Relaxed structures: HfSSe

Sheets with different numbers of layers were taken from layered HfSSe, stacked as in the bulk. Each sheet stands free in vacuum, and its atoms and in-plane lattice relaxed.

HfSSe (Cm), relaxed in HSE06+D3 (VASP):
{"group": "Cm", "cell": {"a": 13.963, "b": 3.678, "c": 14.148, "beta": 91.19}, "sites": [["Hf", "2a", 0.0983, 0.5, 0.7971], ["Hf", "2a", 0.1964, 0, 0.5964], ["Hf", "2a", 0.2979, 0.5, 0.3969], ["Hf", "2a", 0.3965, 0, 0.2011], ["Hf", "2a", 0.4967, 0.5, 0.0015], ["S", "2a", 0.0419, 0, 0.6858], ["S", "2a", 0.1411, 0.5, 0.4851], ["S", "2a", 0.2393, 0, 0.2869], ["S", "2a", 0.3404, 0.5, 0.0889], ["S", "2a", 0.4553, 0.5, 0.3117], ["Se", "2a", 0.0662, 0.5, 0.1194], ["Se", "2a", 0.1653, 0, 0.917], ["Se", "2a", 0.2669, 0.5, 0.7146], ["Se", "2a", 0.3674, 0, 0.5152], ["Se", "2a", 0.4302, 0, 0.8823]]}

HfSSe (Cm), relaxed in rVV10 (our DFT code):
{"group": "Cm", "cell": {"a": 13.734, "b": 3.732, "c": 14.247, "beta": 93.07}, "sites": [["Hf", "2a", 0.0978, 0.5, 0.7967], ["Hf", "2a", 0.1938, 0, 0.5948], ["Hf", "2a", 0.2973, 0.5, 0.3965], ["Hf", "2a", 0.3977, 0, 0.2018], ["Hf", "2a", 0.4975, 0.5, 0.0023], ["S", "2a", 0.0371, 0, 0.6838], ["S", "2a", 0.1359, 0.5, 0.4815], ["S", "2a", 0.2359, 0, 0.2845], ["S", "2a", 0.3378, 0.5, 0.0877], ["S", "2a", 0.4596, 0.5, 0.3147], ["Se", "2a", 0.0722, 0.5, 0.1227], ["Se", "2a", 0.1702, 0, 0.9191], ["Se", "2a", 0.2702, 0.5, 0.7154], ["Se", "2a", 0.3709, 0, 0.5178], ["Se", "2a", 0.4261, 0, 0.8808]]}

HfSSe (Cm), relaxed in r2SCAN+D3(BJ) (our DFT code):
{"group": "Cm", "cell": {"a": 13.729, "b": 3.691, "c": 14.134, "beta": 92.41}, "sites": [["Hf", "2a", 0.098, 0.5, 0.7969], ["Hf", "2a", 0.1952, 0, 0.5956], ["Hf", "2a", 0.2976, 0.5, 0.3968], ["Hf", "2a", 0.3972, 0, 0.2016], ["Hf", "2a", 0.4974, 0.5, 0.002], ["S", "2a", 0.0391, 0, 0.6846], ["S", "2a", 0.1381, 0.5, 0.483], ["S", "2a", 0.2373, 0, 0.2855], ["S", "2a", 0.3388, 0.5, 0.0882], ["S", "2a", 0.458, 0.5, 0.3135], ["Se", "2a", 0.0694, 0.5, 0.1211], ["Se", "2a", 0.1679, 0, 0.918], ["Se", "2a", 0.2686, 0.5, 0.7149], ["Se", "2a", 0.3692, 0, 0.5165], ["Se", "2a", 0.4283, 0, 0.8817]]}

HfSSe (Cm), relaxed in vdW-DF3-opt2 (Quantum ESPRESSO):
{"group": "Cm", "cell": {"a": 13.63, "b": 3.683, "c": 14.074, "beta": 92.71}, "sites": [["Hf", "2a", 0.0979, 0.5, 0.7968], ["Hf", "2a", 0.1943, 0, 0.5951], ["Hf", "2a", 0.2972, 0.5, 0.3965], ["Hf", "2a", 0.3978, 0, 0.2018], ["Hf", "2a", 0.4978, 0.5, 0.0021], ["S", "2a", 0.0366, 0, 0.6837], ["S", "2a", 0.1355, 0.5, 0.4815], ["S", "2a", 0.2354, 0, 0.2842], ["S", "2a", 0.3373, 0.5, 0.0874], ["S", "2a", 0.4601, 0.5, 0.315], ["Se", "2a", 0.0722, 0.5, 0.1226], ["Se", "2a", 0.1705, 0, 0.9192], ["Se", "2a", 0.2705, 0.5, 0.7156], ["Se", "2a", 0.3709, 0, 0.5178], ["Se", "2a", 0.4261, 0, 0.8808]]}

A sheet of HfSSe (Cm), 1 layer, relaxed in HSE06+D3 (VASP):
15
Lattice="16.0356 -0.0003 0 -0.423 3.6592 0 0 0 16.2312" pbc="T T F"
Se 0.863 1.954 6.48
S 13.475 3.412 6.635
S 4.261 0.493 6.718
S 10.511 1.215 6.656
S 7.175 2.684 6.727
Hf 12.623 1.459 8.03
Hf 15.575 3.655 8.033
Hf 6.351 0.734 8.12
Hf 2.98 2.199 8.089
Hf 9.307 2.93 8.087
S 11.412 3.173 9.463
Se 2.075 0.24 9.646
Se 14.736 1.704 9.627
Se 8.487 0.981 9.705
Se 5.069 2.44 9.716

A sheet of HfSSe (Cm), 1 layer, relaxed in rVV10 (our DFT code):
15
Lattice="16.2554 -0.002 0 -0.4292 3.7128 0 0 0 16.2312" pbc="T T F"
Se 0.876 1.982 6.447
S 10.655 1.232 6.639
S 13.658 3.46 6.617
S 4.32 0.499 6.699
S 7.275 2.722 6.709
Hf 12.795 1.479 8.029
Hf 15.786 3.706 8.026
Hf 6.438 0.744 8.112
Hf 3.021 2.23 8.083
Hf 9.435 2.972 8.084
S 11.568 3.219 9.482
Se 2.102 0.243 9.672
Se 8.602 0.994 9.735
Se 14.939 1.727 9.655
Se 5.139 2.475 9.744

A sheet of HfSSe (Cm), 1 layer, relaxed in r2SCAN+D3(BJ) (our DFT code):
15
Lattice="16.1035 -0.0012 0 -0.425 3.6765 0 0 0 16.2312" pbc="T T F"
Se 0.866 1.963 6.481
S 13.531 3.427 6.636
S 4.28 0.495 6.716
S 10.557 1.22 6.655
S 7.207 2.696 6.726
Hf 12.676 1.465 8.032
Hf 15.64 3.671 8.034
Hf 6.378 0.737 8.118
Hf 2.992 2.209 8.087
Hf 9.346 2.943 8.085
S 11.458 3.187 9.466
Se 2.084 0.241 9.646
Se 14.798 1.711 9.629
Se 8.523 0.985 9.704
Se 5.091 2.451 9.715

A sheet of HfSSe (Cm), 1 layer, relaxed in vdW-DF3-opt2 (Quantum ESPRESSO):
15
Lattice="16.0481 -0.0029 0 -0.4239 3.6671 0 0 0 16.2312" pbc="T T F"
Se 0.864 1.958 6.463
S 10.52 1.216 6.641
S 13.486 3.417 6.623
S 4.263 0.493 6.703
S 7.179 2.688 6.712
Hf 12.634 1.46 8.03
Hf 15.587 3.66 8.033
Hf 6.356 0.735 8.116
Hf 2.981 2.203 8.084
Hf 9.313 2.935 8.081
S 11.421 3.178 9.478
Se 14.748 1.705 9.647
Se 2.077 0.24 9.665
Se 8.493 0.982 9.72
Se 5.072 2.444 9.733

A sheet of HfSSe (Cm), 2 layers, relaxed in HSE06+D3 (VASP):
30
Lattice="16.0237 -0.0001 0 -0.4226 3.656 0 0 0 22.2831" pbc="T T F"
Se 0.853 1.951 6.374
S 4.267 0.493 6.582
S 10.526 1.217 6.584
S 7.202 2.685 6.606
S 13.459 3.408 6.57
Hf 15.571 3.653 7.943
Hf 6.357 0.735 7.982
Hf 12.623 1.459 7.977
Hf 2.986 2.198 7.957
Hf 9.311 2.929 8.007
S 11.403 3.171 9.407
Se 2.099 0.243 9.525
Se 14.751 1.705 9.548
Se 8.467 0.979 9.604
Se 5.077 2.439 9.574
Se 4.231 0.489 12.677
S 10.55 1.22 12.84
S 0.838 1.949 12.805
S 13.479 3.411 12.782
S 7.196 2.684 12.871
Hf 12.68 1.466 14.199
Hf 2.919 2.19 14.23
Hf 9.304 2.928 14.237
Hf 15.572 3.653 14.186
Hf 6.358 0.735 14.26
S 14.767 1.707 15.605
Se 2.064 0.239 15.814
Se 5.042 2.435 15.828
Se 11.44 3.175 15.818
Se 8.469 0.979 15.851

A sheet of HfSSe (Cm), 2 layers, relaxed in rVV10 (our DFT code):
30
Lattice="16.2499 -0.002 0 -0.429 3.7114 0 0 0 22.2831" pbc="T T F"
Se 0.853 1.979 6.428
S 4.324 0.5 6.635
S 10.679 1.234 6.676
S 7.317 2.726 6.668
S 13.636 3.457 6.665
Hf 6.446 0.745 8.041
Hf 3.026 2.23 8.024
Hf 15.786 3.705 8.032
Hf 12.798 1.479 8.096
Hf 9.443 2.972 8.108
S 11.556 3.216 9.547
Se 2.133 0.247 9.635
Se 8.571 0.991 9.728
Se 14.967 1.73 9.681
Se 5.151 2.476 9.672
Se 4.286 0.495 12.577
S 10.702 1.237 12.703
S 0.859 1.98 12.701
S 13.678 3.462 12.655
S 7.288 2.723 12.757
Hf 12.862 1.487 14.083
Hf 9.439 2.972 14.114
Hf 15.793 3.706 14.094
Hf 6.452 0.746 14.175
Hf 2.96 2.223 14.161
S 14.969 1.73 15.524
Se 11.601 3.222 15.734
Se 2.083 0.241 15.771
Se 8.605 0.995 15.775
Se 5.121 2.472 15.78

A sheet of HfSSe (Cm), 2 layers, relaxed in r2SCAN+D3(BJ) (our DFT code):
30
Lattice="16.0883 -0.0012 0 -0.4246 3.6729 0 0 0 22.2831" pbc="T T F"
Se 0.847 1.959 6.456
S 4.282 0.495 6.651
S 10.573 1.222 6.678
S 7.239 2.698 6.681
S 13.505 3.422 6.669
Hf 6.382 0.738 8.049
Hf 2.996 2.207 8.027
Hf 15.632 3.668 8.029
Hf 12.671 1.465 8.082
Hf 9.348 2.942 8.096
S 11.441 3.184 9.513
Se 2.112 0.244 9.602
Se 14.815 1.713 9.642
Se 5.098 2.45 9.642
Se 8.491 0.982 9.688
Se 4.244 0.491 12.611
S 10.595 1.225 12.739
S 0.848 1.959 12.727
S 13.54 3.426 12.688
S 7.219 2.696 12.783
Hf 12.733 1.472 14.102
Hf 9.344 2.941 14.137
Hf 15.636 3.669 14.105
Hf 6.386 0.738 14.18
Hf 2.931 2.2 14.165
S 14.821 1.713 15.52
Se 2.066 0.239 15.745
Se 11.486 3.189 15.721
Se 8.513 0.984 15.758
Se 5.069 2.447 15.754

A sheet of HfSSe (Cm), 2 layers, relaxed in vdW-DF3-opt2 (Quantum ESPRESSO):
30
Lattice="16.0373 -0.0026 0 -0.4236 3.6642 0 0 0 22.2831" pbc="T T F"
Se 0.846 1.954 6.465
S 4.267 0.493 6.666
S 10.539 1.218 6.697
S 7.218 2.691 6.696
S 13.461 3.413 6.687
Hf 6.363 0.736 8.074
Hf 12.633 1.46 8.112
Hf 2.986 2.202 8.054
Hf 9.319 2.934 8.127
Hf 15.583 3.658 8.058
S 11.407 3.175 9.561
Se 2.106 0.243 9.654
Se 8.462 0.978 9.739
Se 14.772 1.708 9.692
Se 5.083 2.444 9.69
Se 4.229 0.489 12.563
S 13.497 3.417 12.638
S 10.558 1.221 12.687
S 0.847 1.955 12.68
S 7.19 2.688 12.736
Hf 12.691 1.467 14.065
Hf 2.921 2.194 14.139
Hf 9.313 2.933 14.101
Hf 15.587 3.658 14.073
Hf 6.365 0.736 14.152
S 14.773 1.708 15.501
Se 2.057 0.238 15.737
Se 8.488 0.981 15.746
Se 5.053 2.441 15.747
Se 11.449 3.18 15.705
